Crystal record: Ti4Co3IrGe4 (Pm)

This crystal was derived from TiIrGe (Pnma) by replacing 75% of the Ir by Co in an ordered pattern.

r2SCAN: meta-GGA DFT (our DFT code), gave the structure
HSE06: hybrid DFT (our DFT code), relaxed for itself
PBEsol: plane-wave DFT (our DFT code), relaxed for itself

Computing times, on virtual CPUs of a shared AMD EPYC server
Method | k-points | One run
r2SCAN (our DFT code) | 5×8×4 | 2.7 min on 1 CPU
PBEsol (our DFT code) | 5×8×4 | 98 s on 1 CPU
MS0 (VASP) | 5×8×4 | not given
r2SCAN (our DFT code, second run) | 5×8×4 | 2.7 min on 4 CPUs
HSE06 (our DFT code) | 5×8×4 | 3.5 min on 6 CPUs
One run is the wall time to compute the 12-atom cell from scratch, at fixed geometry with those k-points, plus any analysis of its bands, orbitals and charges, which differs between methods.

The properties listed below are for a state with no moment on Co. HSE06 tends to make a metal's bands too wide and its moments too large, so a GGA is often nearer to measurement. The density of states is a broadened average over interpolated bands, and can be 20% or more from the value at the Fermi level itself.

The crystal is monoclinic, Pm (No. 6), with a = 6.229 Å, b = 3.805 Å, c = 7.089 Å, β = 90.3°. Its sites are Ti 1a (0.520, 0, 0.693), 1b (0.487, 1/2, 0.304), 1b (0.976, 1/2, 0.203), 1a (0.025, 0, 0.799); Ge 1a (0.761, 0, 0.388), 1b (0.234, 1/2, 0.600), 1b (0.746, 1/2, 0.885), 1a (0.260, 0, 0.129); Co 1a (0.643, 0, 0.066), 1b (0.860, 1/2, 0.564), 1a (0.134, 0, 0.437); Ir 1b (0.355, 1/2, 0.933).

Property | Method and value
Formation energy (eV/atom) | r2SCAN gives −0.616, HSE06 gives −0.554, PBEsol gives −0.701
Volume per atom (Å³) | r2SCAN gives 14.00, HSE06 gives 13.87, PBEsol gives 13.78
Density of states within 0.4 eV of E_F (states/eV per atom) | r2SCAN gives 0.71, HSE06 gives 0.45, PBEsol gives 0.76

It has no band gap in r2SCAN, and the states at the Fermi level are mainly Ti d and Co d. It has none in HSE06 either.

At 0 K, the machine-learned potential PET-OMat-S finds no imaginary vibration in a supercell of 48 atoms. Its r2SCAN energy of mixing from TiIrGe and TiCoGe in the Pnma structure is +6 meV/atom.